Relaxed structures: K6InTe4Cl

In K6InTe4Cl, one Te atom in 16 (4-fold site) was replaced by S or Bi. All runs used one cell of 48 atoms, in which the atoms and the lattice relaxed.

K6InTe4Cl (P63mc), relaxed in r2SCAN (our DFT code):
{"group": "P6_3mc", "cell": {"a": 11.384, "c": 8.079}, "sites": [["Cl", "2a", 0, 0, 0.2468], ["In", "2b", "1/3", "2/3", 0.8107], ["K", "6c", 0.0429, 0.5215, 0.1975], ["K", "6c", 0.1232, 0.2464, 0.5048], ["Te", "2b", "1/3", "2/3", 0.4637], ["Te", "6c", 0.1986, 0.3973, 0.9182]]}

K6InTe4Cl (P63mc), relaxed in PBEsol (our DFT code):
{"group": "P6_3mc", "cell": {"a": 11.265, "c": 7.984}, "sites": [["Cl", "2a", 0, 0, 0.2513], ["In", "2b", "1/3", "2/3", 0.6896], ["K", "6c", 0.0429, 0.5215, 0.3033], ["K", "6c", 0.1236, 0.2471, 0.9941], ["Te", "2b", "1/3", "2/3", 0.0388], ["Te", "6c", 0.1979, 0.3959, 0.5817]]}

K6InTe4Cl (P63mc), relaxed in HISS (our DFT code):
{"group": "P6_3mc", "cell": {"a": 11.369, "c": 8.14}, "sites": [["Cl", "2a", 0, 0, 0.2495], ["In", "2b", "1/3", "2/3", 0.693], ["K", "6c", 0.0467, 0.5234, 0.3029], ["K", "6c", 0.1226, 0.2452, 0.9916], ["Te", "2b", "1/3", "2/3", 0.0345], ["Te", "6c", 0.1997, 0.3994, 0.5856]]}

K6InTe4Cl (P63mc), relaxed in HSE06 (VASP):
{"group": "P6_3mc", "cell": {"a": 11.392, "c": 8.185}, "sites": [["Cl", "2a", 0, 0, 0.2491], ["In", "2b", "1/3", "2/3", 0.6935], ["K", "6c", 0.0468, 0.5234, 0.3037], ["K", "6c", 0.1231, 0.2463, 0.9903], ["Te", "2b", "1/3", "2/3", 0.0352], ["Te", "6c", 0.1993, 0.3986, 0.5858]]}

S substituting for Te (4-fold site) in K6InTe4Cl (P63mc), 1 in 16, relaxed in r2SCAN (our DFT code):
{"group": "P3m1", "cell": {"a": 11.381, "c": 15.997}, "sites": [["Cl", "1a", 0, 0, 0.1294], ["Cl", "1a", 0, 0, 0.3762], ["Cl", "1a", 0, 0, 0.6276], ["Cl", "1a", 0, 0, 0.8783], ["In", "1b", "1/3", "2/3", 0.3422], ["In", "1b", "1/3", "2/3", 0.8619], ["In", "1c", "2/3", "1/3", 0.0976], ["In", "1c", "2/3", "1/3", 0.5921], ["K", "3d", 0.0453, 0.5226, 0.6537], ["K", "3d", 0.0645, 0.5323, 0.1386], ["K", "3d", 0.1216, 0.2431, 0.0006], ["K", "3d", 0.1232, 0.2465, 0.4964], ["K", "3d", 0.2459, 0.1229, 0.7503], ["K", "3d", 0.2515, 0.1258, 0.2484], ["K", "3d", 0.5205, 0.0411, 0.399], ["K", "3d", 0.5238, 0.0477, 0.8996], ["S", "1b", "1/3", "2/3", 0.0161], ["Te", "1b", "1/3", "2/3", 0.5175], ["Te", "1c", "2/3", "1/3", 0.2713], ["Te", "1c", "2/3", "1/3", 0.7671], ["Te", "3d", 0.199, 0.398, 0.2867], ["Te", "3d", 0.2001, 0.4002, 0.7986], ["Te", "3d", 0.3962, 0.1981, 0.5403], ["Te", "3d", 0.3981, 0.199, 0.0404]]}

S substituting for Te (4-fold site) in K6InTe4Cl (P63mc), 1 in 16, relaxed in PBEsol (our DFT code):
{"group": "P3m1", "cell": {"a": 11.261, "c": 15.819}, "sites": [["Cl", "1a", 0, 0, 0.1285], ["Cl", "1a", 0, 0, 0.3752], ["Cl", "1a", 0, 0, 0.6265], ["Cl", "1a", 0, 0, 0.8773], ["In", "1b", "1/3", "2/3", 0.3426], ["In", "1b", "1/3", "2/3", 0.8625], ["In", "1c", "2/3", "1/3", 0.0981], ["In", "1c", "2/3", "1/3", 0.592], ["K", "3d", 0.0452, 0.5226, 0.6539], ["K", "3d", 0.0647, 0.5324, 0.1393], ["K", "3d", 0.1218, 0.2436, 0.9999], ["K", "3d", 0.1236, 0.2471, 0.4957], ["K", "3d", 0.2465, 0.1233, 0.7497], ["K", "3d", 0.2524, 0.1262, 0.2478], ["K", "3d", 0.5204, 0.0409, 0.3995], ["K", "3d", 0.5239, 0.0478, 0.8999], ["S", "1b", "1/3", "2/3", 0.0179], ["Te", "1b", "1/3", "2/3", 0.5188], ["Te", "1c", "2/3", "1/3", 0.2729], ["Te", "1c", "2/3", "1/3", 0.7681], ["Te", "3d", 0.1983, 0.3965, 0.2869], ["Te", "3d", 0.1996, 0.3991, 0.7984], ["Te", "3d", 0.3947, 0.1974, 0.5402], ["Te", "3d", 0.3969, 0.1984, 0.0403]]}

S substituting for Te (4-fold site) in K6InTe4Cl (P63mc), 1 in 16, relaxed in HISS (our DFT code):
{"group": "P3m1", "cell": {"a": 11.368, "c": 16.102}, "sites": [["Cl", "1a", 0, 0, 0.1274], ["Cl", "1a", 0, 0, 0.3744], ["Cl", "1a", 0, 0, 0.6258], ["Cl", "1a", 0, 0, 0.8762], ["In", "1b", "1/3", "2/3", 0.344], ["In", "1b", "1/3", "2/3", 0.8642], ["In", "1c", "2/3", "1/3", 0.0993], ["In", "1c", "2/3", "1/3", 0.5939], ["K", "3d", 0.0492, 0.5246, 0.6541], ["K", "3d", 0.0682, 0.5341, 0.1386], ["K", "3d", 0.1207, 0.2414, 0.9986], ["K", "3d", 0.1227, 0.2453, 0.4946], ["K", "3d", 0.2448, 0.1224, 0.7485], ["K", "3d", 0.2503, 0.1252, 0.2466], ["K", "3d", 0.5223, 0.0446, 0.3992], ["K", "3d", 0.5257, 0.0513, 0.8997], ["S", "1b", "1/3", "2/3", 0.0159], ["Te", "1b", "1/3", "2/3", 0.5167], ["Te", "1c", "2/3", "1/3", 0.2705], ["Te", "1c", "2/3", "1/3", 0.7663], ["Te", "3d", 0.2001, 0.4002, 0.2885], ["Te", "3d", 0.2013, 0.4026, 0.8008], ["Te", "3d", 0.3984, 0.1992, 0.5421], ["Te", "3d", 0.4003, 0.2001, 0.0421]]}

S substituting for Te (4-fold site) in K6InTe4Cl (P63mc), 1 in 16, relaxed in HSE06 (VASP):
{"group": "P3m1", "cell": {"a": 11.39, "c": 16.194}, "sites": [["Cl", "1a", 0, 0, 0.1269], ["Cl", "1a", 0, 0, 0.3743], ["Cl", "1a", 0, 0, 0.6256], ["Cl", "1a", 0, 0, 0.8759], ["In", "1b", "1/3", "2/3", 0.3444], ["In", "1b", "1/3", "2/3", 0.8644], ["In", "1c", "2/3", "1/3", 0.0995], ["In", "1c", "2/3", "1/3", 0.5943], ["K", "3d", 0.0492, 0.5246, 0.6544], ["K", "3d", 0.0677, 0.5338, 0.1395], ["K", "3d", 0.1213, 0.2427, 0.9977], ["K", "3d", 0.1232, 0.2464, 0.494], ["K", "3d", 0.2458, 0.1229, 0.7479], ["K", "3d", 0.2512, 0.1256, 0.2458], ["K", "3d", 0.5224, 0.0448, 0.3997], ["K", "3d", 0.5256, 0.0513, 0.9001], ["S", "1b", "1/3", "2/3", 0.0162], ["Te", "1b", "1/3", "2/3", 0.5171], ["Te", "1c", "2/3", "1/3", 0.2708], ["Te", "1c", "2/3", "1/3", 0.7667], ["Te", "3d", 0.1997, 0.3994, 0.2887], ["Te", "3d", 0.2009, 0.4018, 0.8004], ["Te", "3d", 0.3975, 0.1987, 0.5424], ["Te", "3d", 0.3995, 0.1997, 0.0422]]}

Bi substituting for Te (4-fold site) in K6InTe4Cl (P63mc), 1 in 16, spin-polarized, relaxed in r2SCAN (our DFT code):
{"group": "P3m1", "cell": {"a": 11.402, "c": 16.211}, "sites": [["Bi", "1b", "1/3", "2/3", 0.0239], ["Cl", "1a", 0, 0, 0.1257], ["Cl", "1a", 0, 0, 0.3763], ["Cl", "1a", 0, 0, 0.6251], ["Cl", "1a", 0, 0, 0.8752], ["In", "1b", "1/3", "2/3", 0.3445], ["In", "1b", "1/3", "2/3", 0.8473], ["In", "1c", "2/3", "1/3", 0.0931], ["In", "1c", "2/3", "1/3", 0.5943], ["K", "3d", 0.0318, 0.5159, 0.1571], ["K", "3d", 0.0444, 0.5222, 0.6514], ["K", "3d", 0.122, 0.2441, 0.9955], ["K", "3d", 0.1231, 0.2463, 0.4978], ["K", "3d", 0.2442, 0.1221, 0.2474], ["K", "3d", 0.2454, 0.1227, 0.746], ["K", "3d", 0.5214, 0.0429, 0.4027], ["K", "3d", 0.5221, 0.0442, 0.8994], ["Te", "1b", "1/3", "2/3", 0.5174], ["Te", "1c", "2/3", "1/3", 0.2669], ["Te", "1c", "2/3", "1/3", 0.7672], ["Te", "3d", 0.1986, 0.3971, 0.7893], ["Te", "3d", 0.1986, 0.3972, 0.2915], ["Te", "3d", 0.3973, 0.1986, 0.0408], ["Te", "3d", 0.3976, 0.1988, 0.5405]]}

Bi substituting for Te (4-fold site) in K6InTe4Cl (P63mc), 1 in 16, spin-polarized, relaxed in PBEsol (our DFT code):
{"group": "P3m1", "cell": {"a": 11.285, "c": 16.013}, "sites": [["Bi", "1b", "1/3", "2/3", 0.0257], ["Cl", "1a", 0, 0, 0.1247], ["Cl", "1a", 0, 0, 0.3753], ["Cl", "1a", 0, 0, 0.6241], ["Cl", "1a", 0, 0, 0.8744], ["In", "1b", "1/3", "2/3", 0.3444], ["In", "1b", "1/3", "2/3", 0.8479], ["In", "1c", "2/3", "1/3", 0.0931], ["In", "1c", "2/3", "1/3", 0.5945], ["K", "3d", 0.0312, 0.5156, 0.1574], ["K", "3d", 0.0444, 0.5222, 0.6518], ["K", "3d", 0.1225, 0.245, 0.9951], ["K", "3d", 0.1235, 0.247, 0.4973], ["K", "3d", 0.2448, 0.1224, 0.2468], ["K", "3d", 0.246, 0.123, 0.7456], ["K", "3d", 0.5215, 0.0429, 0.403], ["K", "3d", 0.5219, 0.0438, 0.8999], ["Te", "1b", "1/3", "2/3", 0.5185], ["Te", "1c", "2/3", "1/3", 0.2681], ["Te", "1c", "2/3", "1/3", 0.7686], ["Te", "3d", 0.1979, 0.3959, 0.2912], ["Te", "3d", 0.198, 0.396, 0.7892], ["Te", "3d", 0.3959, 0.1979, 0.0408], ["Te", "3d", 0.3963, 0.1981, 0.5405]]}

Bi substituting for Te (4-fold site) in K6InTe4Cl (P63mc), 1 in 16, spin-polarized, relaxed in HSE06 (VASP):
{"group": "P3m1", "cell": {"a": 11.413, "c": 16.427}, "sites": [["Bi", "1b", "1/3", "2/3", 0.0226], ["Cl", "1a", 0, 0, 0.1236], ["Cl", "1a", 0, 0, 0.3742], ["Cl", "1a", 0, 0, 0.623], ["Cl", "1a", 0, 0, 0.8732], ["In", "1b", "1/3", "2/3", 0.3468], ["In", "1b", "1/3", "2/3", 0.848], ["In", "1c", "2/3", "1/3", 0.0952], ["In", "1c", "2/3", "1/3", 0.5965], ["K", "3d", 0.0353, 0.5177, 0.1582], ["K", "3d", 0.0483, 0.5242, 0.6519], ["K", "3d", 0.1219, 0.2438, 0.993], ["K", "3d", 0.1231, 0.2462, 0.4953], ["K", "3d", 0.2439, 0.122, 0.2449], ["K", "3d", 0.2454, 0.1227, 0.7435], ["K", "3d", 0.5235, 0.0469, 0.4034], ["K", "3d", 0.524, 0.0481, 0.9], ["Te", "1b", "1/3", "2/3", 0.517], ["Te", "1c", "2/3", "1/3", 0.2662], ["Te", "1c", "2/3", "1/3", 0.7667], ["Te", "3d", 0.1991, 0.3982, 0.7911], ["Te", "3d", 0.1992, 0.3985, 0.2938], ["Te", "3d", 0.3985, 0.1993, 0.0429], ["Te", "3d", 0.399, 0.1995, 0.5426]]}
